Relaxed structures: Li6S2HI

In Li6S2HI, every I atom was replaced by Cl or Br. Each began in the structure of Li6S2HI, and the atoms and the lattice relaxed within its symmetry.

Li6S2HI (C2), unstable to distortion according to a learned potential, relaxed in PBEsol (Quantum ESPRESSO):
{"group": "C2", "cell": {"a": 6.621, "b": 5.996, "c": 8.992, "beta": 96.31}, "sites": [["H", "2b", 0, 0.4996, 0.5], ["I", "2a", 0, 0.5058, 0], ["Li", "2a", 0, 0.9982, 0], ["Li", "2b", 0, 0.8041, 0.5], ["Li", "4c", 0.1304, 0.3221, 0.6478], ["Li", "4c", 0.2308, 0.7731, 0.7911], ["S", "4c", 0.0469, 0.001, 0.2777]]}

Li6S2HCl (C2), unstable to distortion according to a learned potential, relaxed in PBEsol (Quantum ESPRESSO) (doubtful):
{"group": "C2", "cell": {"a": 6.646, "b": 5.756, "c": 8.861, "beta": 99.76}, "sites": [["Cl", "2a", 0, 0.5026, 0], ["H", "2b", 0, 0.4944, 0.5], ["Li", "2a", 0, 0.9097, 0], ["Li", "2b", 0, 0.804, 0.5], ["Li", "4c", 0.1469, 0.3262, 0.6502], ["Li", "4c", 0.2084, 0.3195, 0.1992], ["S", "4c", 0.0274, 0.9989, 0.2698]]}

Li6S2HBr (C2), held on the lattice of Li6S2HI, relaxed in PBEsol (Quantum ESPRESSO):
{"group": "C2", "cell": {"a": 6.621, "b": 5.996, "c": 8.992, "beta": 96.31}, "sites": [["Br", "2a", 0, 0.5055, 0], ["H", "2b", 0, 0.4964, 0.5], ["Li", "2a", 0, 0.9484, 0], ["Li", "2b", 0, 0.8048, 0.5], ["Li", "4c", 0.1387, 0.328, 0.6528], ["Li", "4c", 0.2353, 0.295, 0.2009], ["S", "4c", 0.0339, 0.9994, 0.2717]]}
